Cubic Ti3SiO from first principles

Ti3SiO was built from Ti3SnO (Pm-3m) by replacing Sn by Si.

Method
We optimised the atoms and lattice with plane-wave PBEsol in our DFT code, keeping the symmetry. We then ran the hybrid HSE06 (our DFT code) on the result. For comparison we relaxed it with the machine-learned potential SevenNet-0 and r2SCAN (VASP).

Computing times, on virtual CPUs of a shared AMD EPYC server
Method | k-points | One run
PBEsol (our DFT code) | 9×9×9 | 9.5 s on 1 CPU
r2SCAN (VASP) | 9×9×9 | not given
MS-B86bl (VASP) | 9×9×9 | not given
HSE06 (our DFT code) | 7×7×7 | 20 s on 2 CPUs
RPA@PBEsol (VASP) | n/a | not given
SevenNet-0 | n/a | under 1 s on 1 CPU
PBEsol+DMFT (w2dynamics) | 16×16×16 | not given
One run is the wall time to compute the 5-atom cell from scratch, at fixed geometry with those k-points, plus any analysis of its bands, orbitals and charges, which differs between methods. The RPA's time for a cell covers about twenty starts of its program, on the primitive cell and several k-meshes, which count as one run. DMFT's k-points and times are for primitive cells, which can have fewer atoms, and one run covers its bands and all the iterations of its loop.

A machine-learned potential finds that this structure, once disturbed, distorts and gains at least 187 meV per atom. HSE06 tends to make a metal's bands too wide and its moments too large, so a GGA is often nearer to measurement. The density of states is a broadened average over interpolated bands, and can be 20% or more from the value at the Fermi level itself.

Structure
The crystal is cubic, Pm-3m (No. 221), with a = 4.023 Å. Its sites are O 1b (1/2, 1/2, 1/2); Ti 3c (0, 1/2, 1/2); Si 1a (0, 0, 0).

Properties
Property | PBEsol | HSE06 | SevenNet-0 | r2SCAN
Formation energy (eV/atom) | −1.347 | n/a | −1.456 | −1.312
Volume per atom (Å³) | 13.02 | n/a | 12.87 | 13.35
Bulk modulus (GPa) | 181 | n/a | 107 | n/a
Density of states at E_F (states/eV per atom) | 1.48 | 0.54 | n/a | 1.35
Shear modulus (GPa) | 12 | n/a | 52 | n/a
Debye temperature from elasticity (K) | 233 | n/a | 467 | n/a
Highest phonon at Γ (cm⁻¹) | 650 | n/a | 440 | n/a

It has no band gap in PBEsol, and the states at the Fermi level are mainly Ti d. It has none in HSE06 either. Dynamical mean-field theory (PBEsol+DMFT in w2dynamics; U = 4.6 eV and J = 0.57 eV on Ti d; a static U of 8 eV on O p) describes the paramagnet at 600 K. Such results depend on U and J, and some true Mott insulators stay metals. The paramagnet is a Fermi liquid. It has a mass enhancement of 1.4 and no large unscreened d moment.

Stability
At 0 K, PBEsol finds no imaginary vibration at the zone centre, though SevenNet-0 finds it unstable, with imaginary vibration in a supercell of 40 atoms (down to 68i cm⁻¹). The RPA's numerical error is about 5 meV per atom in a crystal with a clear gap and 15 in one without (40 in a magnetic metal), or at times three times that, so it doesn't resolve smaller differences. In RPA@PBEsol (VASP), at the PBEsol geometry and so with some strain energy, this crystal's formation energy from the elements is −1.226 eV/atom.